Computed properties of TiZr2NbN4 (P-6m2)

TiZr2NbN4 was modelled from HfZr2NbN4 (P-6m2; itself made from ZrN by substitution) by replacing Hf by Ti.

How was it computed?
The geometry is from PBEsol (420 eV cutoff) under symmetry constraints. Values from the machine-learned potential PET-MAD-S 1.6 and r2SCAN follow a separate relaxation.

Computing times, on virtual CPUs of a shared Intel Xeon (Granite Rapids) server
Method | k-points | One run
PBEsol | 15×15×4 | 71 s on 1 CPU
r2SCAN | 15×15×4 | 39 s on 1 CPU
PET-MAD-S 1.6 | n/a | under 1 s on 1 CPU
One run is the wall time to compute the 8-atom cell from scratch, at fixed geometry with those k-points, plus any analysis of its bands, orbitals and charges, which differs between methods.

The resistivity is only the part that phonons cause in a perfect, ordered crystal, by the Boltzmann equation with harmonic phonons and no thermal expansion. In tests, half of 39 compounds measured 1.2 to 2 times PBEsol's, in part from their defects. A third measured more, carbides often several times as much, and a few somewhat less. The mean over directions is the inverse of the mean conductivity, and is near a polycrystal's value.

What does the calculation predict?
Formation energy (eV/atom): PBEsol gives −1.691, PET-MAD-S 1.6 gives −1.775, r2SCAN gives −1.688
Volume per atom (Å³): PBEsol gives 10.80, PET-MAD-S 1.6 gives 11.06, r2SCAN gives 11.04
Resistivity from phonons at 300 K (mean over directions), in μΩ cm: PBEsol gives 40.8
Bulk modulus (GPa): PBEsol gives 285, PET-MAD-S 1.6 gives 240, r2SCAN gives 279

It has no band gap in PBEsol.

What is known of its stability?
At 0 K, PBEsol finds no imaginary vibration in a supercell of 144 atoms.

Where are the atoms?
The crystal is hexagonal (P-6m2). Its primitive cell in extended XYZ format, in Å:
8
Lattice="3.0473 0 0 -1.5237 2.6391 0 0 0 10.7482" pbc="T T T"
N 1.524 0.88 9.437
N 1.524 0.88 1.311
N 1.524 0.88 4.127
N 1.524 0.88 6.621
Zr 0 1.759 2.763
Zr 0 1.759 7.985
Nb 0 0 0
Ti 0 0 5.374